Relaxed structures: Ba2AlBiO6

In Ba2AlBiO6, one Bi atom in 4 was replaced by Ti, W or Ir. All runs used one cell of 40 atoms, in which the atoms and the lattice relaxed.

Ti substituting for Bi in Ba2AlBiO6 (Fm-3m), 1 in 4, relaxed in r2SCAN (VASP):
{"group": "Pm-3m", "cell": {"a": 8.08}, "sites": [["Al", "1b", 0.5, 0.5, 0.5], ["Al", "3d", 0, 0, 0.5], ["Ba", "8g", 0.2459, 0.2459, 0.2459], ["Bi", "3c", 0, 0.5, 0.5], ["O", "6e", 0, 0, 0.2506], ["O", "6f", 0.2597, 0.5, 0.5], ["O", "12h", 0, 0.2388, 0.5], ["Ti", "1a", 0, 0, 0]]}

Ti substituting for Bi in Ba2AlBiO6 (Fm-3m), 1 in 4, relaxed in PBEsol (VASP):
{"group": "Pm-3m", "cell": {"a": 8.05}, "sites": [["Al", "1b", 0.5, 0.5, 0.5], ["Al", "3d", 0, 0, 0.5], ["Ba", "8g", 0.2454, 0.2454, 0.2454], ["Bi", "3c", 0, 0.5, 0.5], ["O", "6e", 0, 0, 0.2502], ["O", "6f", 0.2601, 0.5, 0.5], ["O", "12h", 0, 0.2385, 0.5], ["Ti", "1a", 0, 0, 0]]}

W substituting for Bi in Ba2AlBiO6 (Fm-3m), 1 in 4, relaxed in r2SCAN (VASP):
{"group": "R3m", "cell": {"a": 11.503, "c": 14.095}, "sites": [["Al", "3a", 0, 0, 0.4997], ["Al", "9b", 0.1726, 0.3451, 0.8276], ["Ba", "3a", 0, 0, 0.251], ["Ba", "3a", 0, 0, 0.7501], ["Ba", "9b", 0.167, 0.334, 0.5816], ["Ba", "9b", 0.1674, 0.3349, 0.0818], ["Bi", "9b", 0.1669, 0.3337, 0.3324], ["O", "9b", 0.0788, 0.1576, 0.9242], ["O", "9b", 0.0796, 0.1593, 0.4201], ["O", "9b", 0.1586, 0.0793, 0.5791], ["O", "9b", 0.1615, 0.0807, 0.0833], ["O", "18c", 0.0109, 0.2552, 0.755], ["O", "18c", 0.0883, 0.411, 0.911], ["W", "3a", 0, 0, 0.9995]]}

W substituting for Bi in Ba2AlBiO6 (Fm-3m), 1 in 4, relaxed in PBEsol (VASP):
{"group": "R3m", "cell": {"a": 11.448, "c": 14.022}, "sites": [["Al", "3a", 0, 0, 0.4997], ["Al", "9b", 0.1698, 0.3395, 0.8301], ["Ba", "3a", 0, 0, 0.2503], ["Ba", "3a", 0, 0, 0.7498], ["Ba", "9b", 0.1668, 0.3336, 0.5822], ["Ba", "9b", 0.1671, 0.3342, 0.0824], ["Bi", "9b", 0.1668, 0.3335, 0.3327], ["O", "9b", 0.0795, 0.159, 0.4202], ["O", "9b", 0.0797, 0.1593, 0.9216], ["O", "9b", 0.1587, 0.0793, 0.579], ["O", "9b", 0.1613, 0.0806, 0.0818], ["O", "18c", 0.0105, 0.255, 0.755], ["O", "18c", 0.0884, 0.4111, 0.9111], ["W", "3a", 0, 0, 0.9994]]}

Ir substituting for Bi in Ba2AlBiO6 (Fm-3m), 1 in 4, spin-polarized, relaxed in r2SCAN (VASP):
{"group": "R3m", "cell": {"a": 11.459, "c": 14.034}, "sites": [["Al", "3a", 0, 0, 0.4995], ["Al", "9b", 0.0014, 0.5007, 0.5002], ["Ba", "3a", 0, 0, 0.2471], ["Ba", "3a", 0, 0, 0.7517], ["Ba", "9b", 0.0032, 0.5016, 0.749], ["Ba", "9b", 0.1681, 0.3362, 0.5838], ["Bi", "9b", 0.0001, 0.5, 0.9996], ["Ir", "3a", 0, 0, 0.9994], ["O", "9b", 0.0799, 0.1597, 0.4197], ["O", "9b", 0.082, 0.164, 0.9173], ["O", "9b", 0.1598, 0.0799, 0.5795], ["O", "9b", 0.1633, 0.0817, 0.081], ["O", "18c", 0.0097, 0.2549, 0.7544], ["O", "18c", 0.0882, 0.4119, 0.9114]]}

Ir substituting for Bi in Ba2AlBiO6 (Fm-3m), 1 in 4, spin-polarized, relaxed in PBEsol (VASP):
{"group": "R3m", "cell": {"a": 11.419, "c": 13.985}, "sites": [["Al", "3a", 0, 0, 0.4996], ["Al", "9b", 0.0002, 0.5001, 0.4996], ["Ba", "3a", 0, 0, 0.2474], ["Ba", "3a", 0, 0, 0.7517], ["Ba", "9b", 0.0029, 0.5014, 0.7489], ["Ba", "9b", 0.1681, 0.3362, 0.5836], ["Bi", "9b", 0, 0.5, 0.9996], ["Ir", "3a", 0, 0, 0.9996], ["O", "9b", 0.0797, 0.1595, 0.4198], ["O", "9b", 0.0816, 0.1633, 0.9179], ["O", "9b", 0.1595, 0.0797, 0.5793], ["O", "9b", 0.1632, 0.0816, 0.0811], ["O", "18c", 0.0099, 0.255, 0.7545], ["O", "18c", 0.0883, 0.4117, 0.9113]]}
